Computed properties of Co2Pt3NiCuAu (P-1)

This crystal was built from Co2Pt3NiCu2 (C2/m; itself made from PtCu by substitution) by replacing 50% of the Cu by Au in an ordered pattern.

How was it computed?
PBEsol: plane-wave DFT, gave the structure
HSE06: hybrid DFT, at the PBEsol geometry
MACE-MPA-0: machine-learned potential, relaxed for itself

Computing times, on virtual CPUs of a shared AMD EPYC server
Method | k-points | One run
PBEsol | 8×7×4 | 98 s on 8 CPUs
r2SCAN | 8×7×4 | 2.3 min on 6 CPUs
HSE06 | 8×7×4 | 4.9 min on 16 CPUs
HSE12 | 8×7×4 | 7.4 min on 16 CPUs
MACE-MPA-0 | n/a | under 1 s on 1 CPU
PBEsol+DMFT (w2dynamics) | 8×8×4 | not given
One run is the wall time to compute the 16-atom cell from scratch, at fixed geometry with those k-points, plus any analysis of its bands, orbitals and charges, which differs between methods. DMFT's k-points and times are for primitive cells, which can have fewer atoms, and one run covers its bands and all the iterations of its loop.

HSE06 tends to make a metal's bands too wide and its moments too large, so a GGA is often nearer to measurement. Bulk Co2Pt3NiCuAu was computed with parallel spins. At its relaxed geometry under PBEsol, one antiparallel start ends about 175 meV per magnetic atom higher, and no other order was tried.

Where are the atoms?
The crystal is triclinic, P-1 (No. 2), with a = 4.565 Å, b = 5.376 Å, c = 9.546 Å, α = 97.9°, β = 103.3°, γ = 107.1°. Its sites are Co 2i (0.381, 0.063, 0.893), 2i (0.617, 0.423, 0.103); Ni 2i (0.000, 0.241, 0.999); Au 2i (0.129, 0.196, 0.639); Cu 2i (0.122, 0.690, 0.635); Pt 2i (0.241, 0.612, 0.225), 2i (0.264, 0.125, 0.234), 1f (1/2, 0, 1/2), 1h (1/2, 1/2, 1/2).

What is known of its stability?
At 0 K, MACE-MPA-0 finds no imaginary vibration in a supercell of 64 atoms.

What does the calculation predict?
Property | PBEsol | HSE06 | MACE-MPA-0
Formation energy (eV/atom) | −0.007 | n/a | −0.029
Spin moment per atom (μB) | 0.62 | 0.71 | n/a
Volume per atom (Å³) | 13.29 | n/a | 13.97
Bulk modulus (GPa) | n/a | n/a | 204

It has no band gap in PBEsol, and the states at the Fermi level are mainly Co d and Pt d. It has none in HSE06 or HSE12 either. Dynamical mean-field theory (PBEsol+DMFT in w2dynamics; U = 7.3 eV and J = 0.88 eV on Co d; U = 8.5 eV and J = 0.93 eV on Ni d) describes the paramagnet at 600 K. Such results depend on U and J. The paramagnet is a metal whose quasiparticles are damped, so its mass enhancement is rough. It has a mass enhancement of 3.9 and unscreened d moments of up to 1.6 μB.